Relaxed structures: BiSbSe2I2

Biaxial strain was applied to BiSbSe2I2 in the (010) plane. Positive strain is tensile. Indices refer to the conventional cell of the ordered crystal (Pmn21). The atoms and the rest of the lattice relaxed, so that the only stress is the imposed one.

BiSbSe2I2 (Pmn21), -0.75% biaxial strain in the (010) plane, relaxed in PBE+D3(BJ) (VASP):
{"group": "Pmn2_1", "cell": {"a": 4.12, "b": 8.681, "c": 10.41}, "sites": [["Bi", "2a", 0, 0.8887, 0.366], ["I", "2a", 0, 0.2667, 0.6709], ["I", "2a", 0, 0.7653, 0.832], ["Sb", "2a", 0, 0.3708, 0.1251], ["Se", "2a", 0, 0.078, 0.0561], ["Se", "2a", 0, 0.5851, 0.4499]]}

BiSbSe2I2 (Pmn21), -1.5% biaxial strain in the (010) plane, relaxed in PBE+D3(BJ) (VASP):
{"group": "Pmn2_1", "cell": {"a": 4.089, "b": 8.728, "c": 10.332}, "sites": [["Bi", "2a", 0, 0.8888, 0.365], ["I", "2a", 0, 0.2671, 0.6685], ["I", "2a", 0, 0.7658, 0.8344], ["Sb", "2a", 0, 0.3709, 0.1261], ["Se", "2a", 0, 0.0792, 0.0575], ["Se", "2a", 0, 0.5862, 0.4485]]}

BiSbSe2I2 (Pmn21), -2.25% biaxial strain in the (010) plane, relaxed in PBE+D3(BJ) (VASP):
{"group": "Pmn2_1", "cell": {"a": 4.058, "b": 8.773, "c": 10.253}, "sites": [["Bi", "2a", 0, 0.8891, 0.364], ["I", "2a", 0, 0.2675, 0.6664], ["I", "2a", 0, 0.7662, 0.8366], ["Sb", "2a", 0, 0.371, 0.127], ["Se", "2a", 0, 0.0804, 0.059], ["Se", "2a", 0, 0.5873, 0.447]]}

BiSbSe2I2 (Pmn21), -2.25% biaxial strain in the (010) plane, other dimensions held, relaxed in PBE+D3(BJ) (VASP):
{"group": "Pmn2_1", "cell": {"a": 4.058, "b": 8.636, "c": 10.253}, "sites": [["Bi", "2a", 0, 0.8929, 0.3652], ["I", "2a", 0, 0.2666, 0.6675], ["I", "2a", 0, 0.7637, 0.836], ["Sb", "2a", 0, 0.3752, 0.1255], ["Se", "2a", 0, 0.0792, 0.0598], ["Se", "2a", 0, 0.5853, 0.446]]}
